Relaxed structures: NbV3Se8

In NbV3Se8, a fraction x of the V atoms was replaced by Ta. Every composition used one cell of 12 atoms with 3 of these sites, and the atoms and the lattice relaxed.

NbV3Se8 (C2/m), spin-polarized, relaxed in r2SCAN:
{"group": "C2/m", "cell": {"a": 11.043, "b": 6.982, "c": 6.364, "beta": 90.2}, "sites": [["Nb", "2d", 0, 0.5, 0.5], ["Se", "4i", 0.1088, 0, 0.8579], ["Se", "4i", 0.1097, 0.5, 0.8593], ["Se", "8j", 0.1429, 0.2467, 0.3539], ["V", "2c", 0, 0, 0.5], ["V", "4e", 0.25, 0.25, 0]]}

NbTaV2Se8 (P-1), spin-polarized, relaxed in PBEsol:
{"group": "P-1", "cell": {"a": 6.364, "b": 6.516, "c": 6.517, "alpha": 62.61, "beta": 89.97, "gamma": 89.99}, "sites": [["Nb", "1h", 0.5, 0.5, 0.5], ["Se", "2i", 0.1439, 0.6013, 0.6129], ["Se", "2i", 0.1526, 0.114, 0.104], ["Se", "2i", 0.3477, 0.6134, 0.1028], ["Se", "2i", 0.3542, 0.1004, 0.613], ["Ta", "1b", 0, 0, 0.5], ["V", "1c", 0, 0.5, 0], ["V", "1d", 0.5, 0, 0]]}

NbTa2VSe8 (P-1), spin-polarized, not the ground state, relaxed in PBEsol:
{"group": "P-1", "cell": {"a": 6.434, "b": 6.618, "c": 6.621, "alpha": 61.96, "beta": 89.71, "gamma": 89.68}, "sites": [["Nb", "1h", 0.5, 0.5, 0.5], ["Se", "2i", 0.149, 0.6169, 0.6073], ["Se", "2i", 0.1513, 0.1073, 0.1172], ["Se", "2i", 0.3398, 0.1101, 0.6114], ["Se", "2i", 0.3496, 0.6074, 0.1062], ["Ta", "1c", 0, 0.5, 0], ["Ta", "1d", 0.5, 0, 0], ["V", "1b", 0, 0, 0.5]]}

NbTa3Se8 (C2/m), relaxed in PBEsol:
{"group": "C2/m", "cell": {"a": 11.542, "b": 6.819, "c": 6.513, "beta": 90.03}, "sites": [["Nb", "2d", 0, 0.5, 0.5], ["Se", "4i", 0.113, 0.5, 0.1562], ["Se", "4i", 0.113, 0, 0.1579], ["Se", "8j", 0.1376, 0.2493, 0.658], ["Ta", "2c", 0, 0, 0.5], ["Ta", "4e", 0.25, 0.25, 0]]}
